Crystal record: Y3AlIn2N6 (P3m1)

Y3AlIn2N6 was modelled from ScAlN2 (P3m1; itself made from AlN by substitution) by replacing Sc by Ga, then replacing Ga by Y, then replacing 66.7% of the Al by In in an ordered pattern.

Method
We optimised the atoms and lattice with plane-wave PBEsol in GPAW, keeping the symmetry. We then ran r2SCAN (VASP) on the result. For comparison we relaxed it with the machine-learned potential SevenNet-0.

Computing times, on virtual CPUs of a shared server
Method | k-points | One run
PBEsol (GPAW) | 9×9×2 | 2.9 min on 4 CPUs
r2SCAN (VASP) | 9×9×2 | not given
SevenNet-0 | n/a | under 1 s on 1 CPU
One run is the wall time to compute the 12-atom cell from scratch, at fixed geometry with those k-points, plus any analysis of its bands, orbitals and charges, which differs between methods.

Properties
Method | Band gap (eV) | Formation energy (eV/atom) | Volume per atom (Å³) | Bulk modulus (GPa)
PBEsol | 1.01 | −0.953 | 15.71 | n/a
SevenNet-0 | n/a | −0.897 | 16.49 | 115
r2SCAN | 1.45 | n/a | n/a | n/a

In PBEsol the gap is indirect; the valence edge is mainly N p; the conduction edge is mainly N s and In s.

Stability
At 0 K, SevenNet-0 finds no imaginary vibration in a supercell of 48 atoms. Its PBEsol energy of mixing from YAlN2 and YInN2 in the P3m1 structure is +15 meV/atom.

Structure
data_Y3AlIn2N6
_symmetry_space_group_name_H-M 'P3m1'
_symmetry_Int_Tables_number 156
_cell_length_a 3.608
_cell_length_b 3.608
_cell_length_c 16.72
_cell_angle_alpha 90
_cell_angle_beta 90
_cell_angle_gamma 120
loop_
_atom_site_label
_atom_site_fract_x
_atom_site_fract_y
_atom_site_fract_z
N1 0.3333 0.6667 0.2872
N2 0 0 0.1122
N3 0.3333 0.6667 0.6288
N4 0 0 0.4546
N5 0.3333 0.6667 0.9778
N6 0 0 0.8093
In1 0 0 0.3256
In2 0.3333 0.6667 0.8474
Al1 0 0 0.0014
Y1 0.3333 0.6667 0.1503
Y2 0.3333 0.6667 0.4928
Y3 0 0 0.6726